ZrVAs2Cl2 (Pm)

ZrVAs2Cl2 was derived from ZrTiAs2Cl2 (Pm; itself made from TiSe2 by substitution) by replacing Ti by V.

Method
PBE+D3(BJ): plane-wave DFT (GPAW), gave the structure
r2SCAN+rVV10: meta-GGA DFT (VASP), at the PBE+D3(BJ) geometry
LDA: plane-wave DFT (VASP), at the PBE+D3(BJ) geometry

Computing times, on virtual CPUs of a shared server
Method | k-points | One run
PBE+D3(BJ) (GPAW) | 6×10×6 | 3.9 min on 8 CPUs
LDA (VASP) | 6×10×6 | not given
r2SCAN+rVV10 (VASP) | 6×10×6 | not given
One run is the wall time to compute the 6-atom cell from scratch, at fixed geometry with those k-points, plus any analysis of its bands, orbitals and charges, which differs between methods.

The density of states is a broadened average over interpolated bands, and can be 20% or more from the value at the Fermi level itself. Bulk ZrVAs2Cl2 was computed with parallel spins. At its relaxed geometry under PBE+D3(BJ), one antiparallel start ends about 40 meV per magnetic atom higher, and no other order was tried.

Structure
The crystal is monoclinic (Pm). Its primitive cell in fractional coordinates:
a, b, c = 6.038, 3.448, 6.019 Å; α, β, γ = 90°, 89.2°, 90°
Cl 0.6557 0 0.2631
Cl 0.1797 0.5 0.27
V 0.4974 0.5 0.9889
As 0.8166 0.5 0.7283
As 0.3555 0 0.7465
Zr 0.9952 0 0.0032

Properties
Property | Method and value
Formation energy (eV/atom) | PBE+D3(BJ) gives −0.755
Spin moment per atom (μB) | PBE+D3(BJ) gives 0.16, r2SCAN+rVV10 gives 0.17, LDA gives 0.12
Volume per atom (Å³) | PBE+D3(BJ) gives 20.89
Density of states at E_F (states/eV per atom) | PBE+D3(BJ) gives 0.52, r2SCAN+rVV10 gives 0.37, LDA gives 0.65

It has no band gap in PBE+D3(BJ), and the states at the Fermi level are mainly V d.